Hexagonal Li8CoSe6 from first principles

Li8CoSe6 was modelled from Li8CoO6 (P63cm) by replacing O by Se.

How was it computed?
Structure relaxed by PBE in the program VASP.

Computing times, on virtual CPUs of a shared server
Method | k-points | One run
PBE (VASP) | 6×6×3 | 4.5 min on 16 CPUs
One run is the wall time to compute the 30-atom cell from scratch, at fixed geometry with those k-points, plus any analysis of its bands, orbitals and charges, which differs between methods.

The density of states is a broadened average over interpolated bands, and can be 20% or more from the value at the Fermi level itself. Bulk Li8CoSe6 was computed with parallel spins. At its relaxed geometry under PBE, one antiparallel start ends about 15 meV per magnetic atom lower, so the moment, gap and stability given are not the ground state's.

Where are the atoms?
{"space_group": "P63cm (No. 185)", "abc_angstrom": [7.142, 7.142, 14.089], "angles": [90, 90, 120], "sites": [["Li", "6c", 0, 0.3153, 0.2659], ["Li", "6c", 0, 0.6363, 0.1298], ["Li", "4b", 0.3333, 0.6667, 0.3995], ["Se", "6c", 0, 0.3059, 0.4501], ["Se", "4b", 0.3333, 0.6667, 0.2154], ["Se", "2a", 0, 0, 0.1722], ["Co", "2a", 0, 0, 0.0023]]}

What does the calculation predict?
Formation energy (eV/atom): PBE gives −0.942
Spin moment per atom (μB): PBE gives 0.24
Volume per atom (Å³): PBE gives 20.75
Density of states within 0.4 eV of E_F (states/eV per atom): PBE gives 0.43

It has no band gap in PBE, and the states at the Fermi level are mainly Co d and Se p.